Tetragonal FeCoNi3 from first principles

The starting structure is that of Ni (Fm-3m), with 1/5 of the Ni replaced by Co and 1/5 of the Ni replaced by Fe in one ordered arrangement.

Method
We optimised the atoms and lattice with plane-wave r2SCAN in our DFT code, keeping the symmetry. We then ran the hybrid HSE06 (our DFT code) on the result. For comparison we relaxed it with PBEsol (our DFT code).

Computing times, on virtual CPUs of a shared AMD EPYC server
Method | k-points | One run
r2SCAN (our DFT code) | 14×14×14 | 97 s on 4 CPUs
r2SCAN (VASP) | 14×14×14 | not given
PBEsol (our DFT code) | 14×14×14 | 90 s on 2 CPUs
TM (VASP) | 14×14×14 | not given
r2SCAN+rVV10 (our DFT code) | 14×14×14 | 93 s on 6 CPUs
HSE06 (our DFT code) | 13×13×13 | 4.5 min on 16 CPUs
HISS (our DFT code) | 13×13×13 | 2.8 min on 16 CPUs
PBEsol+DMFT (w2dynamics) | 14×14×14 | not given
One run is the wall time to compute the 5-atom cell from scratch, at fixed geometry with those k-points, plus any analysis of its bands, orbitals and charges, which differs between methods. DMFT's k-points and times are for primitive cells, which can have fewer atoms, and one run covers its bands and all the iterations of its loop.

r2SCAN tends to overstate a metal's moments. HSE06 tends to make a metal's bands too wide and its moments too large, so a GGA is often nearer to measurement. The density of states is a broadened average over interpolated bands, and can be 20% or more from the value at the Fermi level itself. Bulk FeCoNi3 was computed with parallel spins. At its relaxed geometry under PBEsol, the lower of two antiparallel starts ends about 40 meV per magnetic atom higher, and no other order was tried.

Properties
Formation energy (eV/atom): r2SCAN gives −0.024, PBEsol gives −0.006
Spin moment per atom (μB): r2SCAN gives 1.36, HSE06 gives 1.47, PBEsol gives 1.18
Volume per atom (Å³): r2SCAN gives 10.83, PBEsol gives 10.54
Bulk modulus (GPa): PBEsol gives 221
Density of states at E_F (states/eV per atom): r2SCAN gives 0.89, HSE06 gives 0.39, PBEsol gives 1.14
Shear modulus (GPa): PBEsol gives 98

It has no band gap in r2SCAN, and the states at the Fermi level are mainly Ni d. It has none in HSE06 or HISS either. Dynamical mean-field theory (PBEsol+DMFT in w2dynamics; U = 7.3 eV and J = 0.88 eV on Co d; U = 6.6 eV and J = 0.82 eV on Fe d; U = 8.5 eV and J = 0.93 eV on Ni d) describes the paramagnet at 600 K. Such results depend on U and J. The paramagnet is a bad metal, in which d electrons of Fe scatter too strongly to form quasiparticles, so it has no mass enhancement. It has unscreened d moments of up to 2.1 μB.

Stability
At 0 K, PBEsol finds no imaginary vibration at the zone centre.

Structure
The crystal is tetragonal (I4mm). Its primitive cell in JSON:
{"lattice_angstrom": [[0.0, -2.4653, 0.0], [-2.4653, 0.0, 0.0], [1.2326, -1.2326, -8.9092]], "species": ["Fe", "Co", "Ni", "Ni", "Ni"], "fractional": [[0.9982, 0.0018, 0.0037], [0.6044, 0.3956, 0.7912], [0.2011, 0.7989, 0.5979], [0.7993, 0.2007, 0.4013], [0.3971, 0.6029, 0.2059]]}